Cubic Ba3SrAg from first principles

Ba3SrAg was modelled from Ba3SrAu (Pm-3m) by replacing Au by Ag.

How was it computed?
r2SCAN: meta-GGA DFT (our DFT code), gave the structure
PBEsol: plane-wave DFT (our DFT code), relaxed for itself

Computing times, on virtual CPUs of a shared Intel Xeon server
Method | k-points | One run
r2SCAN (our DFT code) | 6×6×6 | 45 s on 1 CPU
PBEsol (our DFT code) | 6×6×6 | 39 s on 1 CPU
MS2 (GPAW) | 6×6×6 | not given
HSE06 (our DFT code) | 5×5×5 | 1.8 min on 4 CPUs
HISS (our DFT code) | 5×5×5 | 72 s on 4 CPUs
One run is the wall time to compute the 5-atom cell from scratch, at fixed geometry with those k-points, plus any analysis of its bands, orbitals and charges, which differs between methods.

The plasma energy is the unscreened one, from the bands' slopes on the Fermi surface, which was sampled on a fine grid of its own, and not on the k-mesh. It is not the plasmon's energy, which is shifted by transitions between bands. Among metals that have been measured, Drude fits to optical data mostly come within 10% of such values for simple and noble metals. They are up to about 40% lower for transition metals and their compounds, and lower still for strongly correlated ones. The resistivity is only the part that phonons cause in a perfect, ordered crystal, by the Boltzmann equation with harmonic phonons and no thermal expansion. In tests, half of 74 compounds measured 1.1 to 2 times r2SCAN's value, or 1.2 to 2.1 times PBEsol's, in part from their defects. A quarter measured more, carbides often several times as much, and a few about a third less than was computed.

Where are the atoms?
data_Ba3SrAg
_symmetry_space_group_name_H-M 'Pm-3m'
_symmetry_Int_Tables_number 221
_cell_length_a 6.61
_cell_length_b 6.61
_cell_length_c 6.61
_cell_angle_alpha 90
_cell_angle_beta 90
_cell_angle_gamma 90
loop_
_atom_site_label
_atom_site_fract_x
_atom_site_fract_y
_atom_site_fract_z
Sr1 0 0 0
Ba1 0 0.5 0.5
Ag1 0.5 0.5 0.5

What does the calculation predict?
Property | r2SCAN | PBEsol
Formation energy (eV/atom) | −0.069 | −0.044
Volume per atom (Å³) | 57.76 | 53.51
Resistivity from phonons at 300 K (mean over directions), in μΩ cm | 41.9 | 41.6
Drude plasma energy (mean over directions), in eV | 2.33 | 2.38

It has no band gap in r2SCAN. It has none in HSE06 or HISS either.

What is known of its stability?
At 0 K, r2SCAN finds no imaginary vibration in a supercell of 40 atoms.